Relaxed structures: Hg2SSe

The crystal structure of Hg2SSe was changed from Amm2 to P4/mmm or R-3m. The composition was held, and the atoms and the lattice relaxed within each structure's symmetry.

Hg2SSe (Amm2), unstable to distortion according to a learned potential, relaxed in rVV10 (VASP):
{"group": "Amm2", "cell": {"a": 3.917, "b": 3.803, "c": 13.497}, "sites": [["Hg", "2a", 0, 0, 0.1592], ["Hg", "2b", 0.5, 0, 0.888], ["S", "2a", 0, 0, 0.356], ["Se", "2b", 0.5, 0, 0.5968]]}

Hg2SSe (R-3m), unstable to distortion according to a learned potential, relaxed in rVV10 (VASP):
{"group": "R-3m", "cell": {"a": 4.061, "c": 19.995}, "sites": [["Hg", "6c", 0, 0, 0.2467], ["S", "3b", 0, 0, 0.5], ["Se", "3a", 0, 0, 0]]}
